Relaxed structures: Ti3SiGe2

In Ti3SiGe2, one Ti atom in 18 (next to 6 Ge) was replaced by Mn, Nb or Ta. All runs used one cell of 36 atoms, in which the atoms and the lattice relaxed.

Ti3SiGe2 (P63/mmc), relaxed in r2SCAN:
{"group": "P6_3/mmc", "cell": {"a": 3.572, "c": 18.681}, "sites": [["Ge", "4f", "1/3", "2/3", 0.583], ["Si", "2b", 0, 0, 0.25], ["Ti", "2a", 0, 0, 0], ["Ti", "4f", "1/3", "2/3", 0.1644]]}

Ti3SiGe2 (P63/mmc), relaxed in PBEsol:
{"group": "P6_3/mmc", "cell": {"a": 3.512, "c": 18.74}, "sites": [["Ge", "4f", "1/3", "2/3", 0.0829], ["Si", "2b", 0, 0, 0.25], ["Ti", "2a", 0, 0, 0], ["Ti", "4f", "1/3", "2/3", 0.6641]]}

Ti3SiGe2 (P63/mmc), relaxed in HSE06:
{"group": "P6_3/mmc", "cell": {"a": 3.55, "c": 18.66}, "sites": [["Ge", "4f", "1/3", "2/3", 0.083], ["Si", "2b", 0, 0, 0.25], ["Ti", "2a", 0, 0, 0], ["Ti", "4f", "1/3", "2/3", 0.6647]]}

Ti3SiGe2 (P63/mmc), relaxed in HISS:
{"group": "P6_3/mmc", "cell": {"a": 3.553, "c": 18.494}, "sites": [["Ge", "4f", "1/3", "2/3", 0.5829], ["Si", "2b", 0, 0, 0.25], ["Ti", "2a", 0, 0, 0], ["Ti", "4f", "1/3", "2/3", 0.1647]]}

Mn substituting for Ti (next to 6 Ge) in Ti3SiGe2 (P63/mmc), 1 in 18, spin-polarized, relaxed in r2SCAN:
{"group": "P-31m", "cell": {"a": 6.186, "c": 18.63}, "sites": [["Ge", "6k", 0, 0.3274, 0.4185], ["Ge", "6k", 0, 0.3337, 0.0832], ["Mn", "1b", 0, 0, 0.5], ["Si", "2e", 0, 0, 0.2514], ["Si", "4h", "1/3", "2/3", 0.2502], ["Ti", "1a", 0, 0, 0], ["Ti", "2c", "1/3", "2/3", 0], ["Ti", "2d", "1/3", "2/3", 0.5], ["Ti", "6k", 0, 0.3326, 0.8354], ["Ti", "6k", 0, 0.3369, 0.664]]}

Mn substituting for Ti (next to 6 Ge) in Ti3SiGe2 (P63/mmc), 1 in 18, spin-polarized, relaxed in PBEsol:
{"group": "P-31m", "cell": {"a": 6.069, "c": 18.713}, "sites": [["Ge", "6k", 0, 0.3232, 0.4195], ["Ge", "6k", 0, 0.3338, 0.0832], ["Mn", "1b", 0, 0, 0.5], ["Si", "2e", 0, 0, 0.252], ["Si", "4h", "1/3", "2/3", 0.2504], ["Ti", "1a", 0, 0, 0], ["Ti", "2c", "1/3", "2/3", 0], ["Ti", "2d", "1/3", "2/3", 0.5], ["Ti", "6k", 0, 0.3321, 0.8352], ["Ti", "6k", 0, 0.3398, 0.6633]]}

Mn substituting for Ti (next to 6 Ge) in Ti3SiGe2 (P63/mmc), 1 in 18, spin-polarized, relaxed in HSE06:
{"group": "P-31m", "cell": {"a": 6.155, "c": 18.643}, "sites": [["Ge", "6k", 0, 0.3312, 0.4173], ["Ge", "6k", 0, 0.3337, 0.0829], ["Mn", "1b", 0, 0, 0.5], ["Si", "2e", 0, 0, 0.2505], ["Si", "4h", "1/3", "2/3", 0.2496], ["Ti", "1a", 0, 0, 0], ["Ti", "2c", "1/3", "2/3", 0], ["Ti", "2d", "1/3", "2/3", 0.5], ["Ti", "6k", 0, 0.3328, 0.8355], ["Ti", "6k", 0, 0.3349, 0.6651]]}

Mn substituting for Ti (next to 6 Ge) in Ti3SiGe2 (P63/mmc), 1 in 18, spin-polarized, relaxed in HISS:
{"group": "P-31m", "cell": {"a": 6.171, "c": 18.456}, "sites": [["Ge", "6k", 0, 0.3336, 0.0829], ["Ge", "6k", 0, 0.3338, 0.4169], ["Mn", "1b", 0, 0, 0.5], ["Si", "2e", 0, 0, 0.2504], ["Si", "4h", "1/3", "2/3", 0.2495], ["Ti", "1a", 0, 0, 0], ["Ti", "2c", "1/3", "2/3", 0], ["Ti", "2d", "1/3", "2/3", 0.5], ["Ti", "6k", 0, 0.3331, 0.8356], ["Ti", "6k", 0, 0.3337, 0.6648]]}

Nb substituting for Ti (next to 6 Ge) in Ti3SiGe2 (P63/mmc), 1 in 18, relaxed in r2SCAN:
{"group": "P-31m", "cell": {"a": 6.202, "c": 18.634}, "sites": [["Ge", "6k", 0, 0.3332, 0.083], ["Ge", "6k", 0, 0.3372, 0.4161], ["Nb", "1b", 0, 0, 0.5], ["Si", "2e", 0, 0, 0.2495], ["Si", "4h", "1/3", "2/3", 0.25], ["Ti", "1a", 0, 0, 0], ["Ti", "2c", "1/3", "2/3", 0], ["Ti", "2d", "1/3", "2/3", 0.5], ["Ti", "6k", 0, 0.3317, 0.6646], ["Ti", "6k", 0, 0.3336, 0.8358]]}

Nb substituting for Ti (next to 6 Ge) in Ti3SiGe2 (P63/mmc), 1 in 18, relaxed in PBEsol:
{"group": "P-31m", "cell": {"a": 6.103, "c": 18.674}, "sites": [["Ge", "6k", 0, 0.3332, 0.0828], ["Ge", "6k", 0, 0.338, 0.4162], ["Nb", "1b", 0, 0, 0.5], ["Si", "2e", 0, 0, 0.2493], ["Si", "4h", "1/3", "2/3", 0.2499], ["Ti", "1a", 0, 0, 0], ["Ti", "2c", "1/3", "2/3", 0], ["Ti", "2d", "1/3", "2/3", 0.5], ["Ti", "6k", 0, 0.3312, 0.6643], ["Ti", "6k", 0, 0.3335, 0.8361]]}

Nb substituting for Ti (next to 6 Ge) in Ti3SiGe2 (P63/mmc), 1 in 18, relaxed in HSE06:
{"group": "P-31m", "cell": {"a": 6.165, "c": 18.609}, "sites": [["Ge", "6k", 0, 0.3332, 0.0829], ["Ge", "6k", 0, 0.3375, 0.4161], ["Nb", "1b", 0, 0, 0.5], ["Si", "2e", 0, 0, 0.2495], ["Si", "4h", "1/3", "2/3", 0.25], ["Ti", "1a", 0, 0, 0], ["Ti", "2c", "1/3", "2/3", 0], ["Ti", "2d", "1/3", "2/3", 0.5], ["Ti", "6k", 0, 0.3315, 0.6649], ["Ti", "6k", 0, 0.3335, 0.8355]]}

Nb substituting for Ti (next to 6 Ge) in Ti3SiGe2 (P63/mmc), 1 in 18, relaxed in HISS:
{"group": "P-31m", "cell": {"a": 6.161, "c": 18.485}, "sites": [["Ge", "6k", 0, 0.3332, 0.0828], ["Ge", "6k", 0, 0.3376, 0.416], ["Nb", "1b", 0, 0, 0.5], ["Si", "2e", 0, 0, 0.2493], ["Si", "4h", "1/3", "2/3", 0.2499], ["Ti", "1a", 0, 0, 0], ["Ti", "2c", "1/3", "2/3", 0], ["Ti", "2d", "1/3", "2/3", 0.5], ["Ti", "6k", 0, 0.3314, 0.665], ["Ti", "6k", 0, 0.3338, 0.8357]]}

Ta substituting for Ti (next to 6 Ge) in Ti3SiGe2 (P63/mmc), 1 in 18, relaxed in r2SCAN:
{"group": "P-31m", "cell": {"a": 6.205, "c": 18.61}, "sites": [["Ge", "6k", 0, 0.3332, 0.083], ["Ge", "6k", 0, 0.3364, 0.4163], ["Si", "2e", 0, 0, 0.2497], ["Si", "4h", "1/3", "2/3", 0.25], ["Ta", "1b", 0, 0, 0.5], ["Ti", "1a", 0, 0, 0], ["Ti", "2c", "1/3", "2/3", 0], ["Ti", "2d", "1/3", "2/3", 0.5], ["Ti", "6k", 0, 0.3323, 0.6644], ["Ti", "6k", 0, 0.3335, 0.8357]]}

Ta substituting for Ti (next to 6 Ge) in Ti3SiGe2 (P63/mmc), 1 in 18, relaxed in PBEsol:
{"group": "P-31m", "cell": {"a": 6.104, "c": 18.664}, "sites": [["Ge", "6k", 0, 0.3333, 0.0828], ["Ge", "6k", 0, 0.3375, 0.4162], ["Si", "2e", 0, 0, 0.2495], ["Si", "4h", "1/3", "2/3", 0.2499], ["Ta", "1b", 0, 0, 0.5], ["Ti", "1a", 0, 0, 0], ["Ti", "2c", "1/3", "2/3", 0], ["Ti", "2d", "1/3", "2/3", 0.5], ["Ti", "6k", 0, 0.3317, 0.6642], ["Ti", "6k", 0, 0.3335, 0.8361]]}

Ta substituting for Ti (next to 6 Ge) in Ti3SiGe2 (P63/mmc), 1 in 18, relaxed in HSE06:
{"group": "P-31m", "cell": {"a": 6.169, "c": 18.59}, "sites": [["Ge", "6k", 0, 0.3332, 0.083], ["Ge", "6k", 0, 0.3373, 0.4161], ["Si", "2e", 0, 0, 0.2495], ["Si", "4h", "1/3", "2/3", 0.25], ["Ta", "1b", 0, 0, 0.5], ["Ti", "1a", 0, 0, 0], ["Ti", "2c", "1/3", "2/3", 0], ["Ti", "2d", "1/3", "2/3", 0.5], ["Ti", "6k", 0, 0.3319, 0.6648], ["Ti", "6k", 0, 0.3335, 0.8354]]}

Ta substituting for Ti (next to 6 Ge) in Ti3SiGe2 (P63/mmc), 1 in 18, relaxed in HISS:
{"group": "P-31m", "cell": {"a": 6.164, "c": 18.47}, "sites": [["Ge", "6k", 0, 0.3332, 0.0829], ["Ge", "6k", 0, 0.3373, 0.4161], ["Si", "2e", 0, 0, 0.2494], ["Si", "4h", "1/3", "2/3", 0.2499], ["Ta", "1b", 0, 0, 0.5], ["Ti", "1a", 0, 0, 0], ["Ti", "2c", "1/3", "2/3", 0], ["Ti", "2d", "1/3", "2/3", 0.5], ["Ti", "6k", 0, 0.3319, 0.6649], ["Ti", "6k", 0, 0.3336, 0.8356]]}
